Orthorhombic FePdNi from first principles

This crystal was built from FePtNi (Amm2) by replacing Pt by Pd, then relaxing it anew from a structure of space group Ama2.

VASP relaxed the cell in PBEsol, with PBE PAW potentials (Fe, Ni, Pd), a 450 eV cutoff, Gaussian smearing of 0.1 eV. That geometry also served for r2SCAN (VASP). A copy was also relaxed with the machine-learned potential PET-OMat-S.

Computing times, on virtual CPUs of a shared Intel Xeon server
Method | k-points | One run
PBEsol (VASP) | 9×10×10 | not given
r2SCAN (VASP) | 9×10×10 | not given
PET-OMat-S | n/a | under 1 s on 1 CPU
PBEsol+DMFT (w2dynamics) | 8×10×10 | 22 min on 8 CPUs
One run is the wall time to compute the 6-atom cell from scratch, at fixed geometry with those k-points, plus any analysis of its bands, orbitals and charges, which differs between methods. DMFT's k-points and times are for primitive cells, which can have fewer atoms, and one run covers its bands and all the iterations of its loop.

Bulk FePdNi (Ama2) was computed with parallel spins. At its relaxed geometry under PBEsol, one antiparallel start ends about 50 meV per magnetic atom higher, and no other order was tried.

Formation energy (eV/atom): PBEsol gives −0.016, PET-OMat-S gives −0.035
Spin moment per atom (μB): PBEsol gives 1.26, r2SCAN gives 1.35
Volume per atom (Å³): PBEsol gives 12.28, PET-OMat-S gives 12.85
Bulk modulus (GPa): PET-OMat-S gives 159

It has no band gap in PBEsol, and the states at the Fermi level are mainly Fe d and Ni d. Dynamical mean-field theory (PBEsol+DMFT in w2dynamics; U = 6.6 eV and J = 0.82 eV on Fe d; U = 8.5 eV and J = 0.93 eV on Ni d; U = 5.1 eV and J = 0.7 eV on Pd d) describes the paramagnet at 600 K. Such results depend on U and J. The paramagnet is a bad metal, in which d electrons of Fe scatter too strongly to form quasiparticles, so it has no mass enhancement. It has unscreened d moments of up to 2.7 μB.

At 0 K, PET-OMat-S finds no imaginary vibration in a supercell of 48 atoms. In PBEsol another structure, of space group Imm2, lies 18 meV/atom lower.

The crystal is orthorhombic (Ama2). Its primitive cell in JSON:
{"lattice_angstrom": [[4.2203, 0.0, 0.0], [0.0, 2.1719, 4.019], [0.0, -2.1719, 4.019]], "species": ["Fe", "Fe", "Ni", "Ni", "Pd", "Pd"], "fractional": [[0.25, 0.8086, 0.206], [0.75, 0.206, 0.8086], [0.25, 0.4636, 0.8418], [0.75, 0.8418, 0.4636], [0.25, 0.1293, 0.5289], [0.75, 0.5289, 0.1293]]}